Relaxed structures: Cs2HfBr5I

Biaxial strain was applied to Cs2HfBr5I in the (110) plane. Positive strain is tensile. Indices refer to the conventional cell of the ordered crystal (I4mm). On the cubic axes of the simpler crystal in which Br and I aren't told apart, (110) is of the type {100}. The atoms and the rest of the lattice relaxed, so that the only stress is the imposed one.

Cs2HfBr5I (I4mm), relaxed in HSE06 (VASP):
{"group": "I4mm", "cell": {"a": 7.988, "c": 11.28}, "sites": [["Br", "2a", 0, 0, 0.9607], ["Br", "8c", 0.2304, 0.2304, 0.1944], ["Cs", "4b", 0, 0.5, 0.4438], ["Hf", "2a", 0, 0, 0.1909], ["I", "2a", 0, 0, 0.4455]]}

Cs2HfBr5I (I4mm), relaxed in PBEsol (VASP):
{"group": "I4mm", "cell": {"a": 7.747, "c": 10.913}, "sites": [["Br", "2a", 0, 0, 0.0465], ["Br", "8c", 0.2368, 0.2368, 0.8052], ["Cs", "4b", 0, 0.5, 0.0564], ["Hf", "2a", 0, 0, 0.8093], ["I", "2a", 0, 0, 0.5481]]}

Cs2HfBr5I (I4mm), -2% biaxial strain in the (110) plane, relaxed in HSE06 (VASP):
{"group": "Fmm2", "cell": {"a": 11.073, "b": 11.493, "c": 11.062}, "sites": [["Br", "4a", 0, 0, 0.0434], ["Br", "8c", 0, 0.227, 0.8061], ["Br", "8d", 0.2344, 0, 0.8047], ["Cs", "8b", 0.25, 0.25, 0.0566], ["Hf", "4a", 0, 0, 0.8091], ["I", "4a", 0, 0, 0.5504]]}

Cs2HfBr5I (I4mm), -2% biaxial strain in the (110) plane, relaxed in PBEsol (VASP):
{"group": "Fmm2", "cell": {"a": 10.739, "b": 11.156, "c": 10.698}, "sites": [["Br", "4a", 0, 0, 0.9492], ["Br", "8c", 0, 0.2333, 0.1938], ["Br", "8d", 0.2408, 0, 0.196], ["Cs", "8b", 0.25, 0.25, 0.4435], ["Hf", "4a", 0, 0, 0.1906], ["I", "4a", 0, 0, 0.4559]]}

Cs2HfBr5I (I4mm), -2% biaxial strain in the (110) plane, relaxed in r2SCAN (VASP):
{"group": "Fmm2", "cell": {"a": 10.932, "b": 11.358, "c": 10.886}, "sites": [["Br", "4a", 0, 0, 0.0477], ["Br", "8c", 0, 0.2303, 0.8063], ["Br", "8d", 0.2378, 0, 0.8044], ["Cs", "8b", 0.25, 0.25, 0.0565], ["Hf", "4a", 0, 0, 0.8091], ["I", "4a", 0, 0, 0.5465]]}

Cs2HfBr5I (I4mm), -1% biaxial strain in the (110) plane, relaxed in HSE06 (VASP):
{"group": "Fmm2", "cell": {"a": 11.186, "b": 11.394, "c": 11.175}, "sites": [["Br", "4a", 0, 0, 0.0413], ["Br", "8c", 0, 0.2287, 0.8058], ["Br", "8d", 0.2323, 0, 0.8052], ["Cs", "8b", 0.25, 0.25, 0.0564], ["Hf", "4a", 0, 0, 0.8091], ["I", "4a", 0, 0, 0.5525]]}

Cs2HfBr5I (I4mm), -1% biaxial strain in the (110) plane, relaxed in PBEsol (VASP):
{"group": "Fmm2", "cell": {"a": 10.848, "b": 11.058, "c": 10.807}, "sites": [["Br", "4a", 0, 0, 0.0486], ["Br", "8c", 0, 0.235, 0.8057], ["Br", "8d", 0.2388, 0, 0.8046], ["Cs", "8b", 0.25, 0.25, 0.0564], ["Hf", "4a", 0, 0, 0.8093], ["I", "4a", 0, 0, 0.5461]]}

Cs2HfBr5I (I4mm), -1% biaxial strain in the (110) plane, relaxed in r2SCAN (VASP):
{"group": "Fmm2", "cell": {"a": 11.043, "b": 11.258, "c": 10.997}, "sites": [["Br", "4a", 0, 0, 0.9544], ["Br", "8c", 0, 0.232, 0.1942], ["Br", "8d", 0.2358, 0, 0.195], ["Cs", "8b", 0.25, 0.25, 0.4437], ["Hf", "4a", 0, 0, 0.1909], ["I", "4a", 0, 0, 0.4514]]}

Cs2HfBr5I (I4mm), +1% biaxial strain in the (110) plane, relaxed in HSE06 (VASP):
{"group": "Fmm2", "cell": {"a": 11.195, "b": 11.412, "c": 11.4}, "sites": [["Br", "4a", 0, 0, 0.9629], ["Br", "8c", 0, 0.2283, 0.1941], ["Br", "8d", 0.2321, 0, 0.1947], ["Cs", "8b", 0.25, 0.25, 0.4438], ["Hf", "4a", 0, 0, 0.1908], ["I", "4a", 0, 0, 0.4432]]}

Cs2HfBr5I (I4mm), +1% biaxial strain in the (110) plane, relaxed in PBEsol (VASP):
{"group": "Fmm2", "cell": {"a": 10.855, "b": 11.068, "c": 11.025}, "sites": [["Br", "4a", 0, 0, 0.0442], ["Br", "8c", 0, 0.2347, 0.8058], ["Br", "8d", 0.2387, 0, 0.8048], ["Cs", "8b", 0.25, 0.25, 0.0564], ["Hf", "4a", 0, 0, 0.8092], ["I", "4a", 0, 0, 0.5502]]}

Cs2HfBr5I (I4mm), +1% biaxial strain in the (110) plane, relaxed in r2SCAN (VASP):
{"group": "Fmm2", "cell": {"a": 11.052, "b": 11.266, "c": 11.219}, "sites": [["Br", "4a", 0, 0, 0.0413], ["Br", "8c", 0, 0.2318, 0.8059], ["Br", "8d", 0.2356, 0, 0.8051], ["Cs", "8b", 0.25, 0.25, 0.0562], ["Hf", "4a", 0, 0, 0.8091], ["I", "4a", 0, 0, 0.5527]]}

Cs2HfBr5I (I4mm), +2% biaxial strain in the (110) plane, relaxed in HSE06 (VASP):
{"group": "Fmm2", "cell": {"a": 11.088, "b": 11.525, "c": 11.513}, "sites": [["Br", "4a", 0, 0, 0.035], ["Br", "8c", 0, 0.2263, 0.8062], ["Br", "8d", 0.234, 0, 0.8049], ["Cs", "8b", 0.25, 0.25, 0.0561], ["Hf", "4a", 0, 0, 0.8092], ["I", "4a", 0, 0, 0.5589]]}

Cs2HfBr5I (I4mm), +2% biaxial strain in the (110) plane, relaxed in PBEsol (VASP):
{"group": "Fmm2", "cell": {"a": 10.75, "b": 11.177, "c": 11.134}, "sites": [["Br", "4a", 0, 0, 0.0421], ["Br", "8c", 0, 0.2327, 0.8062], ["Br", "8d", 0.2407, 0, 0.8044], ["Cs", "8b", 0.25, 0.25, 0.0564], ["Hf", "4a", 0, 0, 0.8092], ["I", "4a", 0, 0, 0.5523]]}

Cs2HfBr5I (I4mm), +2% biaxial strain in the (110) plane, relaxed in r2SCAN (VASP):
{"group": "Fmm2", "cell": {"a": 10.945, "b": 11.378, "c": 11.33}, "sites": [["Br", "4a", 0, 0, 0.0392], ["Br", "8c", 0, 0.2298, 0.8063], ["Br", "8d", 0.2376, 0, 0.8048], ["Cs", "8b", 0.25, 0.25, 0.0562], ["Hf", "4a", 0, 0, 0.8091], ["I", "4a", 0, 0, 0.5548]]}

Cs2HfBr5I (I4mm), +2% biaxial strain in the (110) plane, other dimensions held, relaxed in HSE06 (VASP):
{"group": "Fmm2", "cell": {"a": 11.299, "b": 11.525, "c": 11.513}, "sites": [["Br", "4a", 0, 0, 0.035], ["Br", "8c", 0, 0.2262, 0.8061], ["Br", "8d", 0.2301, 0, 0.8055], ["Cs", "8b", 0.25, 0.25, 0.0556], ["Hf", "4a", 0, 0, 0.8093], ["I", "4a", 0, 0, 0.5589]]}

Cs2HfBr5I (I4mm), +2% biaxial strain in the (110) plane, other dimensions held, relaxed in PBEsol (VASP):
{"group": "Fmm2", "cell": {"a": 10.958, "b": 11.177, "c": 11.134}, "sites": [["Br", "4a", 0, 0, 0.042], ["Br", "8c", 0, 0.2326, 0.8059], ["Br", "8d", 0.2366, 0, 0.8049], ["Cs", "8b", 0.25, 0.25, 0.0563], ["Hf", "4a", 0, 0, 0.8092], ["I", "4a", 0, 0, 0.5521]]}

Cs2HfBr5I (I4mm), +2% biaxial strain in the (110) plane, other dimensions held, relaxed in r2SCAN (VASP):
{"group": "Fmm2", "cell": {"a": 11.155, "b": 11.378, "c": 11.33}, "sites": [["Br", "4a", 0, 0, 0.0392], ["Br", "8c", 0, 0.2297, 0.8061], ["Br", "8d", 0.2336, 0, 0.8053], ["Cs", "8b", 0.25, 0.25, 0.0559], ["Hf", "4a", 0, 0, 0.8091], ["I", "4a", 0, 0, 0.5546]]}
